Relaxed structures: Li2CrF6

A uniaxial stress strained Li2CrF6 along [001]. Positive strain is tensile. The atoms and the rest of the lattice relaxed, so that the only stress is the imposed one.

Li2CrF6 (P42/mnm), -0.5% uniaxial strain along [001], spin-polarized, relaxed in PBEsol (VASP):
{"group": "P4_2/mnm", "cell": {"a": 4.577, "c": 8.782}, "sites": [["Cr", "2a", 0, 0, 0], ["F", "4g", 0.2191, 0.2191, 0.5], ["F", "8j", 0.1935, 0.1935, 0.1529], ["Li", "4e", 0, 0, 0.3351]]}

Li2CrF6 (P42/mnm), +0.5% uniaxial strain along [001], spin-polarized, relaxed in PBEsol (VASP):
{"group": "P4_2/mnm", "cell": {"a": 4.567, "c": 8.87}, "sites": [["Cr", "2a", 0, 0, 0], ["F", "4g", 0.2187, 0.2187, 0.5], ["F", "8j", 0.1934, 0.1934, 0.152], ["Li", "4e", 0, 0, 0.3346]]}

Li2CrF6 (P42/mnm), +1% uniaxial strain along [001], spin-polarized, relaxed in PBEsol (VASP):
{"group": "P4_2/mnm", "cell": {"a": 4.562, "c": 8.914}, "sites": [["Cr", "2a", 0, 0, 0], ["F", "4g", 0.2185, 0.2185, 0.5], ["F", "8j", 0.1934, 0.1934, 0.1515], ["Li", "4e", 0, 0, 0.3344]]}

Li2CrF6 (P42/mnm), +1% uniaxial strain along [001], other dimensions held, spin-polarized, relaxed in PBEsol (VASP):
{"group": "P4_2/mnm", "cell": {"a": 4.572, "c": 8.914}, "sites": [["Cr", "2a", 0, 0, 0], ["F", "4g", 0.2189, 0.2189, 0.5], ["F", "8j", 0.1931, 0.1931, 0.1515], ["Li", "4e", 0, 0, 0.3345]]}
